Relaxed structures: SrY2CoO5

In SrY2CoO5, the spins of the Co atoms were started parallel, alternating in sign from one plane of Co to the next, or absent. Indices refer to the conventional cell of the ordered crystal (Immm). The atoms, the lattice and the sizes of the moments relaxed in each state.

SrY2CoO5 (Immm), spins ferromagnetic, unstable to distortion according to a learned potential, relaxed in PBEsol:
{"group": "Immm", "cell": {"a": 3.624, "b": 5.627, "c": 11.295}, "sites": [["Co", "2d", 0, 0.5, 0], ["O", "2c", 0, 0, 0.5], ["O", "8l", 0, 0.2532, 0.1456], ["Sr", "2b", 0, 0.5, 0.5], ["Y", "4i", 0, 0, 0.2978]]}

SrY2CoO5 (Immm), spins alternating (001) planes, relaxed in PBEsol:
{"group": "Immm", "cell": {"a": 3.623, "b": 5.627, "c": 11.295}, "sites": [["Co", "2d", 0, 0.5, 0], ["O", "2c", 0, 0, 0.5], ["O", "8l", 0, 0.2533, 0.1456], ["Sr", "2b", 0, 0.5, 0.5], ["Y", "4i", 0, 0, 0.2978]]}

SrY2CoO5 (started in Immm), spins alternating (110) planes, relaxed in PBEsol:
{"group": "C2/m", "cell": {"a": 6.722, "b": 11.342, "c": 6.724, "beta": 114.33}, "sites": [["Co", "2b", 0, 0.5, 0], ["Co", "2c", 0, 0, 0.5], ["O", "4i", 0.2498, 0.5, 0.2502], ["O", "8j", 0.1237, 0.1467, 0.3762], ["O", "8j", 0.1239, 0.3533, 0.8763], ["Sr", "2a", 0, 0, 0], ["Sr", "2d", 0, 0.5, 0.5], ["Y", "8j", 0.25, 0.2978, 0.25]]}

SrY2CoO5 (Immm), no spin, relaxed in PBEsol:
{"group": "Immm", "cell": {"a": 3.699, "b": 5.579, "c": 10.99}, "sites": [["Co", "2d", 0, 0.5, 0], ["O", "2c", 0, 0, 0.5], ["O", "8l", 0, 0.2579, 0.142], ["Sr", "2b", 0, 0.5, 0.5], ["Y", "4i", 0, 0, 0.2985]]}
